Computed properties of PtCo5Si3 (Amm2)

PtCo5Si3 was modelled from PtPd5Si3 (Amm2; itself made from Pd2Si by substitution) by replacing Pd by Co.

Method
PBEsol: plane-wave DFT (Quantum ESPRESSO), gave the structure
PET-OMat-S: machine-learned potential, relaxed for itself
r2SCAN: meta-GGA DFT (VASP), relaxed for itself

Computing times, on virtual CPUs of a shared server
Method | k-points | One run
PBEsol (Quantum ESPRESSO) | 10×6×6 | 2.7 min on 16 CPUs
r2SCAN (VASP) | 10×6×6 | not given
PET-OMat-S | n/a | under 1 s on 1 CPU
One run is the wall time to compute the 9-atom cell from scratch, at fixed geometry with those k-points, plus any analysis of its bands, orbitals and charges, which differs between methods.

The density of states is a broadened average over interpolated bands, and can be 20% or more from the value at the Fermi level itself. The spins were started parallel, and another order may lie lower.

Structure
The crystal is orthorhombic (Amm2). Its primitive cell in fractional coordinates:
a, b, c = 3.443, 5.83, 5.83 Å; α, β, γ = 116.98°, 90°, 90°
Si 0 0.6568 0.3139
Si 0 0.3139 0.6568
Si 0.5 0.0153 0.0153
Co 0 0.0032 0.2586
Co 0 0.2586 0.0032
Co 0.5 0.024 0.5998
Co 0.5 0.3878 0.3878
Co 0.5 0.5998 0.024
Pt 0 0.7407 0.7407

Properties
Property | PBEsol | PET-OMat-S | r2SCAN
Formation energy (eV/atom) | −0.388 | −0.369 | n/a
Spin moment per atom (μB) | 0.47 | n/a | 0.59
Volume per atom (Å³) | 11.58 | 12.02 | n/a
Bulk modulus (GPa) | n/a | 186 | n/a
Density of states at E_F (states/eV per atom) | 0.96 | n/a | 0.50

It has no band gap in PBEsol, and the states at the Fermi level are mainly Co d. Local-orbital PBE in the program CP2K has no result, as it didn't converge within the allowed steps.

Stability
At 0 K, PET-OMat-S finds no imaginary vibration in a supercell of 72 atoms.